Relaxed structures: FeGa

In FeGa, one Ga atom in 13 (site 1 of 3) was replaced by Si or Cd. All runs used one cell of 26 atoms, in which the atoms and the lattice relaxed.

FeGa (R-3m), spin-polarized, relaxed in r2SCAN:
{"group": "R-3m", "cell": {"a": 12.471, "c": 7.696}, "sites": [["Fe", "3a", 0, 0, 0], ["Fe", "18h", 0.0731, 0.1462, 0.251], ["Fe", "18h", 0.1028, 0.5514, 0.2487], ["Ga", "3b", 0, 0, 0.5], ["Ga", "18f", 0, 0.3874, 0], ["Ga", "18h", 0.1008, 0.5504, 0.5923]]}

FeGa (R-3m), spin-polarized, relaxed in r2SCAN+rVV10:
{"group": "R-3m", "cell": {"a": 12.426, "c": 7.664}, "sites": [["Fe", "3a", 0, 0, 0], ["Fe", "18h", 0.0732, 0.1465, 0.2509], ["Fe", "18h", 0.1025, 0.5512, 0.248], ["Ga", "3b", 0, 0, 0.5], ["Ga", "18f", 0, 0.3868, 0], ["Ga", "18h", 0.1008, 0.5504, 0.5922]]}

Si substituting for Ga (site 1 of 3) in FeGa (R-3m), 1 in 13, spin-polarized, relaxed in r2SCAN:
{"group": "R-3m", "cell": {"a": 12.422, "c": 7.666}, "sites": [["Fe", "3a", 0, 0, 0], ["Fe", "18h", 0.0718, 0.1436, 0.2543], ["Fe", "18h", 0.1046, 0.5523, 0.2491], ["Ga", "18f", 0, 0.3883, 0], ["Ga", "18h", 0.1005, 0.5503, 0.5938], ["Si", "3b", 0, 0, 0.5]]}

Si substituting for Ga (site 1 of 3) in FeGa (R-3m), 1 in 13, spin-polarized, relaxed in PBEsol:
{"group": "R-3m", "cell": {"a": 12.196, "c": 7.537}, "sites": [["Fe", "3a", 0, 0, 0], ["Fe", "18h", 0.0713, 0.1425, 0.2525], ["Fe", "18h", 0.1013, 0.5506, 0.2458], ["Ga", "18f", 0, 0.3887, 0], ["Ga", "18h", 0.1013, 0.5507, 0.5916], ["Si", "3b", 0, 0, 0.5]]}

Cd substituting for Ga (site 1 of 3) in FeGa (R-3m), 1 in 13, spin-polarized, relaxed in r2SCAN:
{"group": "R-3m", "cell": {"a": 12.572, "c": 7.739}, "sites": [["Cd", "3b", 0, 0, 0.5], ["Fe", "3a", 0, 0, 0], ["Fe", "18h", 0.0757, 0.1514, 0.2434], ["Fe", "18h", 0.0983, 0.5492, 0.2484], ["Ga", "18f", 0, 0.386, 0], ["Ga", "18h", 0.101, 0.5505, 0.5893]]}

Cd substituting for Ga (site 1 of 3) in FeGa (R-3m), 1 in 13, spin-polarized, relaxed in PBEsol:
{"group": "R-3m", "cell": {"a": 12.336, "c": 7.63}, "sites": [["Cd", "3b", 0, 0, 0.5], ["Fe", "3a", 0, 0, 0], ["Fe", "18h", 0.0753, 0.1507, 0.2418], ["Fe", "18h", 0.0955, 0.5477, 0.2505], ["Ga", "18f", 0, 0.3882, 0], ["Ga", "18h", 0.102, 0.551, 0.5882]]}

Cd substituting for Ga (site 1 of 3) in FeGa (R-3m), 1 in 13, spin-polarized, relaxed in r2SCAN+rVV10:
{"group": "R-3m", "cell": {"a": 12.52, "c": 7.709}, "sites": [["Cd", "3b", 0, 0, 0.5], ["Fe", "3a", 0, 0, 0], ["Fe", "18h", 0.0758, 0.1517, 0.2435], ["Fe", "18h", 0.098, 0.549, 0.2479], ["Ga", "18f", 0, 0.3855, 0], ["Ga", "18h", 0.101, 0.5505, 0.5892]]}
